Ti5IrGa2 (I4/mmm)

The starting structure is a calculated one from the Alexandria database (agm006011538).

We optimised the atoms and lattice with plane-wave r2SCAN in our DFT code, keeping the symmetry. We then ran the hybrid HSE06 (our DFT code) on the result. For comparison we relaxed it with PBEsol (our DFT code) and the machine-learned potential MACE-MPA-0.

Computing times, on virtual CPUs of a shared AMD EPYC server
Method | k-points | One run
r2SCAN (our DFT code) | 9×9×9 | 60 s on 1 CPU
r2SCAN (VASP) | 9×9×9 | not given
PBEsol (our DFT code) | 9×9×9 | 40 s on 1 CPU
MS1 (VASP) | 9×9×9 | not given
r2SCAN+D3(BJ) (our DFT code) | 9×9×9 | 38 s on 1 CPU
HSE06 (our DFT code) | 9×9×9 | 2.1 min on 12 CPUs
MACE-MPA-0 | n/a | under 1 s on 1 CPU
One run is the wall time to compute the 8-atom cell from scratch, at fixed geometry with those k-points, plus any analysis of its bands, orbitals and charges, which differs between methods.

HSE06 tends to make a metal's bands too wide and its moments too large, so a GGA is often nearer to measurement. The density of states is a broadened average over interpolated bands, and can be 20% or more from the value at the Fermi level itself.

The crystal is tetragonal (I4/mmm). Its primitive cell in extended XYZ format, in Å:
8
Lattice="-4.5388 0 0 0 -4.5388 0 -2.2694 -2.2694 6.0084" pbc="T T T"
Ti 0 0 0
Ti -4.539 -2.269 1.461
Ti -2.269 -4.539 4.548
Ti -2.269 -4.539 1.461
Ti -4.539 -2.269 4.548
Ga -4.539 -4.539 2.951
Ga -2.269 -2.269 3.057
Ir -2.269 -2.269 0

Property | r2SCAN | HSE06 | PBEsol | MACE-MPA-0
Formation energy (eV/atom) | −0.549 | n/a | −0.537 | −0.491
Volume per atom (Å³) | 15.47 | n/a | 15.13 | 15.86
Bulk modulus (GPa) | n/a | n/a | 153 | 130
Density of states at E_F (states/eV per atom) | 0.62 | 0.45 | 0.67 | n/a
Shear modulus (GPa) | n/a | n/a | 69 | 43
Debye temperature from elasticity (K) | n/a | n/a | 398 | 318
Highest phonon at Γ (cm⁻¹) | n/a | n/a | 288 | 236

It has no band gap in r2SCAN, and the states at the Fermi level are mainly Ti d. It has none in HSE06 either.

At 0 K, PBEsol finds no imaginary vibration at the zone centre.